WCu2Ni (P4/mmm)

This crystal was built from NbRu2Ni (P4/mmm) by replacing Nb by W, then replacing Ru by Cu.

r2SCAN: meta-GGA DFT, gave the structure
HSE06: hybrid DFT, relaxed for itself
PBEsol: plane-wave DFT, relaxed for itself
PET-OMat-S: machine-learned potential, relaxed for itself

Computing times, on virtual CPUs of a shared Intel Xeon server
Method | k-points | One run
r2SCAN | 10×10×11 | 88 s on 1 CPU
PBEsol | 10×10×11 | 95 s on 1 CPU
r2SCAN+rVV10 | 10×10×11 | 3.6 min on 1 CPU
HSE06 | 8×8×9 | 2.7 min on 4 CPUs
PET-OMat-S | n/a | under 1 s on 1 CPU
One run is the wall time to compute the 4-atom cell from scratch, at fixed geometry with those k-points, plus any analysis of its bands, orbitals and charges, which differs between methods.

The cell's proportions changed by 23% as it relaxed. A machine-learned potential finds that this structure, once disturbed, distorts and gains at least 213 meV per atom. The properties listed below are for a state with no moment on Ni. The Fermi velocity is from interpolated bands, which at times puts it 10 to 20% too low. HSE06 tends to make a metal's bands too wide and its moments too large, so a GGA is often nearer to measurement. The density of states is a broadened average over interpolated bands, and can be 20% or more from the value at the Fermi level itself.

Property | r2SCAN | HSE06 | PBEsol | PET-OMat-S
Formation energy (eV/atom) | 0.476 | 0.608 | 0.434 | 0.442
Volume per atom (Å³) | 12.54 | 12.69 | 12.39 | 12.82
Density of states at E_F (states/eV per atom) | 1.22 | 0.87 | 1.38 | n/a
Highest phonon at Γ (cm⁻¹) | 227 | 234 | 225 | 218
Mean Fermi velocity (10⁵ m/s) | 2.7 | 3.7 | 2.4 | n/a

It has no band gap in r2SCAN, and the states at the Fermi level are mainly W d and Ni d. It has none in HSE06 either.

At 0 K, r2SCAN finds no imaginary vibration at the zone centre, though PBEsol finds almost no stiffness against one strain. In r2SCAN it is unstable against its elements.

The crystal is tetragonal (P4/mmm). Its primitive cell in POSCAR format:
WCu2Ni
1.0
3.4792 0 0
0 3.4792 0
0 0 4.143
Ni W Cu
1 1 2
Direct
0.5 0.5 0
0 0 0
0 0.5 0.5
0.5 0 0.5